Relaxed structures: BaSc2ZrS4

Biaxial strain was applied to BaSc2ZrS4 in the (001) plane. Positive strain is tensile. Indices refer to the conventional cell of the ordered crystal (C2/m). The atoms and the rest of the lattice relaxed, so that the only stress is the imposed one.

BaSc2ZrS4 (C2/m), -0.75% biaxial strain in the (001) plane, relaxed in PBE (VASP):
{"group": "C2/m", "cell": {"a": 11.994, "b": 3.698, "c": 8.153, "beta": 99.78}, "sites": [["Ba", "2c", 0, 0, 0.5], ["S", "4i", 0.1195, 0, 0.8736], ["S", "4i", 0.138, 0.5, 0.3028], ["Sc", "4i", 0.2316, 0, 0.1637], ["Zr", "2b", 0, 0.5, 0]]}

BaSc2ZrS4 (C2/m), +0.75% biaxial strain in the (001) plane, relaxed in PBE (VASP):
{"group": "C2/m", "cell": {"a": 12.175, "b": 3.754, "c": 8.022, "beta": 99.22}, "sites": [["Ba", "2c", 0, 0, 0.5], ["S", "4i", 0.1202, 0, 0.8747], ["S", "4i", 0.1378, 0.5, 0.3033], ["Sc", "4i", 0.2324, 0, 0.1659], ["Zr", "2b", 0, 0.5, 0]]}

BaSc2ZrS4 (C2/m), +1.5% biaxial strain in the (001) plane, relaxed in PBE (VASP):
{"group": "C2/m", "cell": {"a": 12.266, "b": 3.782, "c": 7.954, "beta": 98.96}, "sites": [["Ba", "2c", 0, 0, 0.5], ["S", "4i", 0.1206, 0, 0.8753], ["S", "4i", 0.1378, 0.5, 0.3039], ["Sc", "4i", 0.2329, 0, 0.1672], ["Zr", "2b", 0, 0.5, 0]]}

BaSc2ZrS4 (C2/m), +1.5% biaxial strain in the (001) plane, other dimensions held, relaxed in PBE (VASP):
{"group": "C2/m", "cell": {"a": 12.266, "b": 3.782, "c": 8.091, "beta": 99.62}, "sites": [["Ba", "2c", 0, 0, 0.5], ["S", "4i", 0.1202, 0, 0.8756], ["S", "4i", 0.1376, 0.5, 0.3012], ["Sc", "4i", 0.232, 0, 0.1655], ["Zr", "2b", 0, 0.5, 0]]}
